Relaxed structures: TiVO4

One point defect at a time was put into TiVO4: O vacancy (next to 2 Ti and 1 V); V-on-Ti antisite. The perfect cell has 24 atoms. Its lattice was held, and the atoms relaxed.

A neutral V-on-Ti antisite in TiVO4 (Cmmm), 24-atom cell, spin-polarized, relaxed in PBEsol (VASP):
{"group": "Immm", "cell": {"a": 6.441, "b": 6.502, "c": 11.508}, "sites": [["O", "4g", 0, 0.1997, 0], ["O", "4h", 0, 0.1962, 0.5], ["O", "8l", 0, 0.1922, 0.25], ["O", "8m", 0.1998, 0.5, 0.3741], ["O", "8m", 0.2002, 0.5, 0.1209], ["Ti", "2b", 0, 0.5, 0.5], ["Ti", "4j", 0, 0.5, 0.248], ["V", "2d", 0, 0.5, 0], ["V", "4i", 0, 0, 0.1221], ["V", "4i", 0, 0, 0.376]]}
